Crystal record: Zn2Si2Se3Te3 (Cm)

The starting structure is that of As2Se3 (C2/m), with As replaced by equal parts of Zn and Si and half of the Se replaced by Te in one ordered arrangement.

We optimised the atoms and lattice with plane-wave PBE+D3(BJ) in VASP, keeping the symmetry.

Computing times, on virtual CPUs of a shared server
Method | k-points | One run
PBE+D3(BJ) (VASP) | 8×8×3 | 4.1 min on 2 CPUs
r2SCAN+D3(BJ) (VASP) | 8×8×3 | 6.8 min on 6 CPUs
One run is the wall time to compute the 10-atom cell from scratch, at fixed geometry with those k-points, plus any analysis of its bands, orbitals and charges, which differs between methods.

A machine-learned potential finds that this structure, once disturbed, distorts and gains at least 88 meV per atom. The density of states is a broadened average over interpolated bands, and can be 20% or more from the value at the Fermi level itself.

The crystal is monoclinic (Cm). Its primitive cell in extended XYZ format, in Å:
10
Lattice="0 -3.6159 0 -6.8885 1.8079 -0.423 -0.0297 0 -10.1427" pbc="T T T"
Si -4.761 0 -5.831
Si -2.183 -1.808 -4.759
Zn -4.281 -1.808 -9.392
Zn -2.448 0 -0.978
Se -2.536 0 -6.562
Se -4.418 -1.808 -4.046
Se -1.873 -1.808 -9.591
Te -5.954 -1.808 -7.338
Te -1.001 0 -3.257
Te -5.136 0 -1.074

Property | PBE+D3(BJ)
Formation energy (eV/atom) | −0.128
Volume per atom (Å³) | 25.26
Density of states at E_F (states/eV per atom) | 0.30

It has no band gap in PBE+D3(BJ), and the states at the Fermi level are mainly Te p and Se p. Local-orbital rev-vdW-DF2 in the program CP2K has no result, as its relaxation didn't settle in 14 steps.